Monoclinic PtCu3Zn from first principles

The starting structure is a calculated one from the Alexandria database (agm003716671).

Structure relaxed by r2SCAN in the program VASP. Also run on that structure: the hybrid HSE06 (VASP) and the hybrid HSEsol (VASP). Relaxed separately: the machine-learned potential PET-MAD-S 1.6.

Computing times, on virtual CPUs of a shared Intel Xeon server
Method | k-points | One run
r2SCAN (VASP) | 9×9×4 | not given
r2SCAN (GPAW) | 9×9×4 | 6.2 min on 8 CPUs
rMS-RPBEl (VASP) | 9×9×4 | not given
HSE06 (VASP) | 8×8×4 | not given
HSEsol (VASP) | 8×8×4 | not given
PET-MAD-S 1.6 | n/a | under 1 s on 1 CPU
One run is the wall time to compute the 10-atom cell from scratch, at fixed geometry with those k-points, plus any analysis of its bands, orbitals and charges, which differs between methods. HSE06 (VASP) takes its exact exchange from every second k-point along each axis. HSEsol (VASP) takes its exact exchange from every second k-point along each axis.

HSE06 tends to make a metal's bands too wide and its moments too large, so a GGA is often nearer to measurement. HSEsol tends to make a metal's bands too wide and its moments too large, so a GGA is often nearer to measurement. HSEsol is HSE06's screened hybrid on PBEsol in place of PBE. The density of states is a broadened average over interpolated bands, and can be 20% or more from the value at the Fermi level itself.

data_PtCu3Zn
_symmetry_space_group_name_H-M 'C2/m'
_symmetry_Int_Tables_number 12
_cell_length_a 8.227
_cell_length_b 3.73
_cell_length_c 8.307
_cell_angle_alpha 90
_cell_angle_beta 90.21
_cell_angle_gamma 90
loop_
_atom_site_label
_atom_site_fract_x
_atom_site_fract_y
_atom_site_fract_z
Cu1 0.0541 0 0.6417
Cu2 0.8534 0 0.0517
Cu3 0.3533 0 0.5464
Zn1 0.5491 0 0.1533
Pt1 0.2462 0 0.2509

Property | Method and value
Formation energy (eV/atom) | r2SCAN gives −0.205, PET-MAD-S 1.6 gives −0.209
Volume per atom (Å³) | r2SCAN gives 12.74, PET-MAD-S 1.6 gives 12.74
Bulk modulus (GPa) | PET-MAD-S 1.6 gives 146
Density of states at E_F (states/eV per atom) | r2SCAN gives 0.31, HSE06 gives 0.22, HSEsol gives 0.22

It has no band gap in r2SCAN, and the states at the Fermi level are mainly Cu d and Pt d. It has none in HSE06 or HSEsol either.

At 0 K, PET-MAD-S 1.6 finds no imaginary vibration in a supercell of 40 atoms.